Relaxed structures: ScHfSn

The outermost plane of Sc on both faces of a (100) film of ScHfSn was replaced by Ti, Zr or Lu. The film has 12 atoms in its cell. They relaxed, at the in-plane lattice that an earlier step gave it.

A (100) film of ScHfSn, about 8 Å thick ({110} on the underlying tetragonal axes), relaxed in PBEsol:
12
Lattice="4.1839 0 0 0 7.7505 0 0 0 19.2744" pbc="T T F"
Sn 0 2.137 6.424
Hf 2.092 0.029 6.524
Sc 0 5.156 6.674
Sc 2.092 2.552 8.504
Hf 0 0.01 8.573
Sn 2.092 5.555 8.611
Sn 0 2.196 10.664
Hf 2.092 7.741 10.701
Sc 0 5.198 10.77
Sc 2.092 2.594 12.6
Hf 0 7.722 12.75
Sn 2.092 5.614 12.85

A (100) film of ScHfSn, about 8 Å thick ({110} on the underlying tetragonal axes), with Ti for the outermost Sc, spin-polarized, relaxed in PBEsol:
12
Lattice="4.1839 0 0 0 7.7505 0 0 0 19.4275" pbc="T T F"
Sn 0 2.182 6.499
Hf 2.092 7.691 6.566
Ti 0 5.192 6.967
Sc 2.092 2.555 8.557
Hf 0 7.747 8.616
Sn 2.092 5.555 8.72
Sn 0 2.196 10.708
Hf 2.092 0.004 10.812
Sc 0 5.196 10.871
Ti 2.092 2.559 12.46
Hf 0 0.059 12.861
Sn 2.092 5.568 12.928

A (100) film of ScHfSn, about 8 Å thick ({110} on the underlying tetragonal axes), with Zr for the outermost Sc, relaxed in PBEsol:
12
Lattice="4.1839 0 0 0 7.7505 0 0 0 19.4275" pbc="T T F"
Sn 0 2.084 6.451
Hf 2.092 7.626 6.566
Zr 0 5.093 6.86
Sc 2.092 2.543 8.511
Hf 0 7.714 8.626
Sn 2.092 5.537 8.778
Sn 0 2.213 10.649
Hf 2.092 0.036 10.802
Sc 0 5.207 10.916
Zr 2.092 2.657 12.567
Hf 0 0.124 12.862
Sn 2.092 5.666 12.976

A (100) film of ScHfSn, about 8 Å thick ({110} on the underlying tetragonal axes), with Lu for the outermost Sc, relaxed in PBEsol:
12
Lattice="4.1839 0 0 0 7.7505 0 0 0 19.4275" pbc="T T F"
Sn 0 2.102 6.469
Hf 2.092 0.037 6.596
Lu 0 5.184 6.556
Sc 2.092 2.549 8.571
Hf 0 0.014 8.654
Sn 2.092 5.553 8.691
Sn 0 2.197 10.737
Hf 2.092 7.736 10.774
Sc 0 5.202 10.856
Hf 0 7.714 12.832
Lu 2.092 2.566 12.872
Sn 2.092 5.649 12.958
